Crystal record: AuBiF4 (I41/amd)

This crystal was built from AgBiF4 (I41/amd) by replacing Ag by Au.

r2SCAN: meta-GGA DFT (our DFT code), gave the structure
HSE06: hybrid DFT (our DFT code), relaxed for itself
PBEsol: plane-wave DFT (our DFT code), relaxed for itself

Computing times, on virtual CPUs of a shared AMD EPYC server
Method | k-points | One run
r2SCAN (our DFT code) | 6×6×6 | 64 s on 1 CPU
PBEsol (our DFT code) | 6×6×6 | 33 s on 1 CPU
r2SCAN+D4 (our DFT code) | 6×6×6 | 47 s on 1 CPU
HSE06 (our DFT code) | 3×3×3 | 89 s on 1 CPU
HSE12s (our DFT code) | 3×3×3 | 73 s on 1 CPU
One run is the wall time to compute the 12-atom cell from scratch, at fixed geometry with those k-points, plus any analysis of its bands, orbitals and charges, which differs between methods. Semilocal runs correct the energies, forces and stresses of HSE06 (our DFT code) and HSE12s (our DFT code) for a coarse k-mesh, and a single run's time leaves them out.

A machine-learned potential finds that this structure, once disturbed, distorts and gains at least 64 meV per atom. Spin-orbit coupling is left out of the properties listed below, though the crystal holds Bi. The HSE06 k-mesh is coarse, which can put its gap about 0.05 eV off.

The crystal is tetragonal (I41/amd). Its primitive cell in POSCAR format:
AuBiF4
1.0
-2.896 -2.896 5.5559
2.896 2.896 5.5559
-2.896 2.896 -5.5559
F Au Bi
8 2 2
Direct
0.375 0.9033 0.0283
0.375 0.3467 0.4717
0.6533 0.125 0.0283
0.0967 0.125 0.4717
0.875 0.3467 0.9717
0.875 0.9033 0.5283
0.0967 0.625 0.9717
0.6533 0.625 0.5283
0.25 0.75 0.5
0.5 0.5 0
0 0 0
0.75 0.25 0.5

At 0 K, r2SCAN finds it unstable, with imaginary vibration at the zone centre (down to 43i cm⁻¹).

Property | Method and value
Band gap (eV) | r2SCAN gives 2.09, HSE06 gives 3.53, PBEsol gives 1.65
Formation energy (eV/atom) | r2SCAN gives −1.776, HSE06 gives −1.664, PBEsol gives −1.582
Volume per atom (Å³) | r2SCAN gives 15.53, HSE06 gives 15.83, PBEsol gives 15.35
Mean static permittivity | r2SCAN gives 49.5, PBEsol gives 28.5

In r2SCAN the gap is indirect; the valence edge is mainly Au d. Local-orbital vdW-DF in the program SIESTA disagrees on the volume per atom, giving 17.05 Å³.